RhAu2Cu2Al5 (Cm)

RhAu2Cu2Al5 was derived from RhAg2Cu2Al5 (Cm; itself made from AlCu by substitution) by replacing Ag by Au.

PBEsol: plane-wave DFT (Quantum ESPRESSO), gave the structure
MACE-MPA-0: machine-learned potential, relaxed for itself
r2SCAN: meta-GGA DFT (GPAW), relaxed for itself
PBE: plane-wave DFT (VASP), relaxed for itself

Computing times, on virtual CPUs of a shared server
Method | k-points | One run
PBEsol (Quantum ESPRESSO) | 7×7×7 | 4.6 min on 8 CPUs
PBE (VASP) | 7×7×7 | not given
r2SCAN (GPAW) | 7×7×7 | not given
MACE-MPA-0 | n/a | under 1 s on 1 CPU
One run is the wall time to compute the 10-atom cell from scratch, at fixed geometry with those k-points, plus any analysis of its bands, orbitals and charges, which differs between methods.

The density of states is a broadened average over interpolated bands, and can be 20% or more from the value at the Fermi level itself.

The crystal is monoclinic (Cm). Its primitive cell in extended XYZ format, in Å:
10
Lattice="0 -4.1461 0 -6.1872 2.0731 -0.1699 -2.2812 2.0731 -5.9466" pbc="T T T"
Al -4.257 0 -3.013
Al -4.789 2.073 -5.116
Al -3.749 -2.073 -1.061
Al -1.759 0 -4.503
Al -6.607 0 -1.542
Cu -2.334 2.073 -5.884
Cu -2.832 -2.073 -3.429
Rh -5.599 2.073 -2.721
Au -2.1 0 -1.682
Au -6.363 0 -4.52

Method | Formation energy (eV/atom) | Volume per atom (Å³) | Bulk modulus (GPa) | Density of states at E_F (states/eV per atom)
PBEsol | −0.455 | 15.09 | n/a | 0.25
MACE-MPA-0 | −0.429 | 15.58 | 125 | n/a
r2SCAN | n/a | 15.41 | n/a | 0.24
PBE | −0.441 | 15.66 | n/a | 0.26

It has no band gap in PBEsol.

At 0 K, MACE-MPA-0 finds no imaginary vibration in a supercell of 80 atoms.